Relaxed structures: Fe3Co7

Biaxial strain was applied to Fe3Co7 in the (001) plane. Positive strain is tensile. Indices refer to the conventional cell of the ordered crystal (Amm2). On the hexagonal axes of the simpler crystal in which Fe and Co aren't told apart, (001) is of the type {10-10}. The atoms and the rest of the lattice relaxed, so that the only stress is the imposed one.

Fe3Co7 (Amm2), -2% biaxial strain in the (001) plane, spin-polarized, relaxed in PBEsol (VASP):
{"group": "Amm2", "cell": {"a": 3.963, "b": 2.402, "c": 21.611}, "sites": [["Co", "2a", 0, 0, 0.1316], ["Co", "2a", 0, 0, 0.5331], ["Co", "2a", 0, 0, 0.7321], ["Co", "2b", 0.5, 0, 0.0666], ["Co", "2b", 0.5, 0, 0.2681], ["Co", "2b", 0.5, 0, 0.4682], ["Co", "2b", 0.5, 0, 0.8681], ["Fe", "2a", 0, 0, 0.3321], ["Fe", "2a", 0, 0, 0.9326], ["Fe", "2b", 0.5, 0, 0.6675]]}

Fe3Co7 (Amm2), -1% biaxial strain in the (001) plane, spin-polarized, relaxed in PBEsol (VASP):
{"group": "Amm2", "cell": {"a": 4.003, "b": 2.426, "c": 21.497}, "sites": [["Co", "2a", 0, 0, 0.132], ["Co", "2a", 0, 0, 0.5339], ["Co", "2a", 0, 0, 0.7321], ["Co", "2b", 0.5, 0, 0.0662], ["Co", "2b", 0.5, 0, 0.2673], ["Co", "2b", 0.5, 0, 0.4682], ["Co", "2b", 0.5, 0, 0.8679], ["Fe", "2a", 0, 0, 0.332], ["Fe", "2a", 0, 0, 0.9336], ["Fe", "2b", 0.5, 0, 0.6668]]}

Fe3Co7 (Amm2), +1% biaxial strain in the (001) plane, spin-polarized, relaxed in PBEsol (VASP):
{"group": "Amm2", "cell": {"a": 4.084, "b": 2.475, "c": 21.125}, "sites": [["Co", "2a", 0, 0, 0.1333], ["Co", "2a", 0, 0, 0.5349], ["Co", "2a", 0, 0, 0.7333], ["Co", "2b", 0.5, 0, 0.0651], ["Co", "2b", 0.5, 0, 0.2663], ["Co", "2b", 0.5, 0, 0.4667], ["Co", "2b", 0.5, 0, 0.8666], ["Fe", "2a", 0, 0, "1/3"], ["Fe", "2a", 0, 0, 0.9349], ["Fe", "2b", 0.5, 0, 0.6656]]}

Fe3Co7 (Amm2), +2% biaxial strain in the (001) plane, spin-polarized, relaxed in PBEsol (VASP):
{"group": "Amm2", "cell": {"a": 4.125, "b": 2.5, "c": 20.923}, "sites": [["Co", "2a", 0, 0, 0.1343], ["Co", "2a", 0, 0, 0.5357], ["Co", "2a", 0, 0, 0.7343], ["Co", "2b", 0.5, 0, 0.0641], ["Co", "2b", 0.5, 0, 0.2656], ["Co", "2b", 0.5, 0, 0.4654], ["Co", "2b", 0.5, 0, 0.8656], ["Fe", "2a", 0, 0, 0.3345], ["Fe", "2a", 0, 0, 0.9359], ["Fe", "2b", 0.5, 0, 0.6647]]}

Fe3Co7 (Amm2), +2% biaxial strain in the (001) plane, other dimensions held, spin-polarized, relaxed in PBEsol (VASP):
{"group": "Amm2", "cell": {"a": 4.125, "b": 2.5, "c": 21.315}, "sites": [["Co", "2a", 0, 0, 0.1333], ["Co", "2a", 0, 0, 0.5351], ["Co", "2a", 0, 0, 0.7333], ["Co", "2b", 0.5, 0, 0.0649], ["Co", "2b", 0.5, 0, 0.2663], ["Co", "2b", 0.5, 0, 0.4666], ["Co", "2b", 0.5, 0, 0.8665], ["Fe", "2a", 0, 0, 0.3334], ["Fe", "2a", 0, 0, 0.9351], ["Fe", "2b", 0.5, 0, 0.6654]]}
